Relaxed structures: Ta5Nb3C8

The amount of N in Ta5Nb3C8 was varied, by putting it in place of one C atom (site 1 of 4) in cells of 48 and 16 atoms. In each cell the atoms and the lattice relaxed.

Ta5Nb3C8 (R-3m), relaxed in HISS:
{"group": "R-3m", "cell": {"a": 3.136, "c": 61.558}, "sites": [["C", "6c", 0, 0, 0.0625], ["C", "6c", 0, 0, 0.1872], ["C", "6c", 0, 0, 0.3123], ["C", "6c", 0, 0, 0.4372], ["Nb", "3a", 0, 0, 0], ["Nb", "6c", 0, 0, 0.1249], ["Ta", "3b", 0, 0, 0.5], ["Ta", "6c", 0, 0, 0.2499], ["Ta", "6c", 0, 0, 0.3749]]}

N substituting for C (site 1 of 4) in Ta5Nb3C8 (R-3m), 4.17% N, relaxed in r2SCAN:
48
Lattice="-4.7385 -2.7358 0.0011 4.7388 -2.7362 -0.0005 1.5761 0.9099 20.6436" pbc="T T T"
Nb -1.581 -2.806 0.023
Nb -4.679 -2.702 0.022
Nb 1.518 -2.702 0.023
C -3.156 -1.822 1.302
C -0.004 -1.821 1.302
C 3.16 -1.829 1.301
Ta -1.58 -0.912 2.525
Ta 0.002 -3.647 2.586
Ta 1.581 -0.911 2.586
C -1.58 -2.732 3.867
C 1.583 -2.739 3.866
C -0.005 -0.003 3.868
Ta -3.155 -1.822 5.172
Ta -0.006 -1.825 5.171
Ta 3.155 -1.829 5.17
C -0.001 -3.649 6.422
C -1.58 -0.912 6.427
C 1.578 -0.913 6.421
Nb -1.58 -2.738 7.734
Nb 1.577 -2.736 7.734
Nb 0.001 0 7.728
C -3.161 -1.825 9.054
C -0.002 -1.824 9.054
C 3.158 -1.826 9.054
Ta -0.002 -3.65 10.322
Ta -1.582 -0.913 10.329
Ta 1.577 -0.913 10.322
C -1.581 -2.736 11.595
C 1.579 -2.738 11.594
C -0.003 -0.002 11.591
Nb -3.173 -1.832 12.911
Nb 0.003 -1.818 12.911
Nb 3.166 -1.825 12.91
C -0.002 -3.651 14.223
C -1.581 -0.913 14.22
C 1.576 -0.912 14.223
Ta -1.582 -2.739 15.46
Ta 1.576 -2.737 15.46
Ta -0.001 -0.001 15.527
C -3.163 -1.826 16.786
C -0.003 -1.822 16.785
C 3.16 -1.828 16.785
Ta -0.002 -3.592 18.057
Ta -1.63 -0.941 18.058
Ta 1.627 -0.942 18.057
C -1.583 -2.738 19.334
C 1.576 -2.738 19.334
N -0.003 -0.002 19.295

N substituting for C (site 1 of 4) in Ta5Nb3C8 (R-3m), 4.17% N, relaxed in PBEsol:
48
Lattice="-4.711 -2.7199 0.0009 4.7113 -2.7203 -0.0004 1.5675 0.905 20.5191" pbc="T T T"
Nb -1.571 -2.77 0.016
Nb -4.669 -2.696 0.015
Nb 1.527 -2.696 0.015
C -3.14 -1.813 1.289
C -0.002 -1.811 1.289
C 3.141 -1.817 1.289
Ta -1.571 -0.907 2.524
Ta 0.001 -3.626 2.562
Ta 1.571 -0.906 2.562
C -1.571 -2.717 3.843
C 1.573 -2.723 3.843
C -0.004 -0.002 3.844
Ta -3.14 -1.813 5.139
Ta -0.003 -1.815 5.137
Ta 3.138 -1.816 5.137
C -0.001 -3.628 6.391
C -1.571 -0.907 6.393
C 1.569 -0.907 6.391
Nb -1.571 -2.722 7.689
Nb 1.568 -2.72 7.688
Nb 0.001 0.001 7.685
C -3.142 -1.814 8.995
C -0.002 -1.813 8.995
C 3.14 -1.815 8.994
Ta -0.002 -3.627 10.261
Ta -1.573 -0.908 10.264
Ta 1.569 -0.908 10.261
C -1.572 -2.72 11.529
C 1.569 -2.721 11.528
C -0.002 -0.001 11.528
Nb -3.147 -1.817 12.832
Nb 0 -1.812 12.831
Nb 3.142 -1.814 12.831
C -0.001 -3.63 14.131
C -1.571 -0.907 14.129
C 1.567 -0.907 14.13
Ta -1.572 -2.722 15.378
Ta 1.568 -2.721 15.377
Ta -0.001 -0.001 15.419
C -3.144 -1.815 16.684
C -0.002 -1.811 16.683
C 3.141 -1.817 16.682
Ta -0.002 -3.584 17.951
Ta -1.609 -0.929 17.953
Ta 1.606 -0.93 17.951
C -1.573 -2.722 19.223
C 1.568 -2.722 19.222
N -0.003 -0.001 19.193

N substituting for C (site 1 of 4) in Ta5Nb3C8 (R-3m), 4.17% N, relaxed in HSE06:
48
Lattice="-4.7194 -2.7247 0.0013 4.7195 -2.7249 -0.0007 1.5688 0.9058 20.5505" pbc="T T T"
Nb -1.574 -2.797 0.02
Nb -4.658 -2.689 0.017
Nb 1.511 -2.689 0.019
C -3.144 -1.815 1.289
C -0.004 -1.813 1.288
C 3.147 -1.821 1.288
Ta -1.575 -0.909 2.51
Ta 0.001 -3.633 2.576
Ta 1.574 -0.907 2.575
C 1.577 -2.728 3.85
C -1.574 -2.719 3.85
C -0.006 -0.004 3.852
Ta 3.142 -1.82 5.15
Ta -3.142 -1.814 5.153
Ta -0.006 -1.818 5.151
C -0.002 -3.634 6.402
C -1.573 -0.908 6.408
C 1.572 -0.909 6.401
Nb -1.574 -2.729 7.703
Nb 1.569 -2.724 7.703
Nb 0 0 7.694
C -3.148 -1.818 9.009
C -0.003 -1.817 9.009
C 3.145 -1.819 9.008
Ta -0.002 -3.636 10.274
Ta -1.574 -0.909 10.282
Ta 1.57 -0.909 10.273
C -1.575 -2.726 11.548
C 1.571 -2.726 11.547
C -0.003 -0.002 11.543
Nb -3.162 -1.826 12.853
Nb 0.001 -1.81 12.853
Nb 3.153 -1.819 12.852
C -1.574 -0.909 14.147
C 1.568 -0.909 14.149
C -0.003 -3.637 14.15
Ta -1.576 -2.727 15.383
Ta 1.57 -2.726 15.383
Ta -0.001 0 15.452
C -3.151 -1.819 16.71
C -0.004 -1.815 16.709
C 3.146 -1.821 16.708
Ta -0.004 -3.578 17.98
Ta -1.626 -0.939 17.983
Ta 1.619 -0.939 17.98
N -0.004 -0.002 19.217
C -1.577 -2.728 19.254
C 1.569 -2.727 19.253

N substituting for C (site 1 of 4) in Ta5Nb3C8 (R-3m), 12.5% N, relaxed in r2SCAN:
16
Lattice="1.5777 2.7326 0 -1.5777 2.7326 0 0 -1.8218 20.6372" pbc="T T T"
Nb 0 0 0.077
C 0 3.644 1.296
Ta 0 1.822 2.526
C 0 0 3.863
Ta 0 3.644 5.185
C 0 1.822 6.416
Nb 0 0 7.713
C 0 3.644 9.054
Ta 0 1.822 10.334
C 0 0 11.594
Nb 0 3.644 12.895
C 0 1.822 14.22
Ta 0 0 15.519
C 0 3.644 16.788
Ta 0 1.822 18.005
N 0 0 19.293

N substituting for C (site 1 of 4) in Ta5Nb3C8 (R-3m), 12.5% N, relaxed in PBEsol:
16
Lattice="1.5686 2.7169 0 -1.5686 2.7169 0 0 -1.8112 20.5067" pbc="T T T"
Nb 0 0 0.05
C 0 3.622 1.279
Ta 0 1.811 2.516
C 0 0 3.834
Ta 0 3.622 5.143
C 0 1.811 6.382
Nb 0 0 7.67
C 0 3.622 8.992
Ta 0 1.811 10.266
C 0 0 11.526
Nb 0 3.622 12.819
C 0 1.811 14.129
Ta 0 0 15.415
C 0 3.622 16.683
Ta 0 1.811 17.912
N 0 0 19.184

N substituting for C (site 1 of 4) in Ta5Nb3C8 (R-3m), 12.5% N, relaxed in HISS:
16
Lattice="1.5665 2.7133 0 -1.5665 2.7133 0 0 -1.8089 20.4804" pbc="T T T"
Nb 0 0 0.077
C 0 3.618 1.286
Ta 0 1.809 2.501
C 0 0 3.834
Ta 0 3.618 5.151
C 0 1.809 6.376
Nb 0 0 7.652
C 0 3.618 8.98
Ta 0 1.809 10.257
C 0 0 11.511
Nb 0 3.618 12.793
C 0 1.809 14.105
Ta 0 0 15.4
C 0 3.618 16.659
Ta 0 1.809 17.867
N 0 0 19.153

N substituting for C (site 1 of 4) in Ta5Nb3C8 (R-3m), 12.5% N, relaxed in HSE06:
16
Lattice="1.5715 2.7219 0 -1.5715 2.7219 0 0 -1.8146 20.5341" pbc="T T T"
Nb 0 0 0.072
C 0 3.629 1.285
Ta 0 1.815 2.509
C 0 0 3.842
Ta 0 3.629 5.164
C 0 1.815 6.394
Nb 0 0 7.671
C 0 3.629 9.002
Ta 0 1.815 10.287
C 0 0 11.542
Nb 0 3.629 12.825
C 0 1.815 14.143
Ta 0 0 15.441
C 0 3.629 16.703
Ta 0 1.815 17.92
N 0 0 19.205
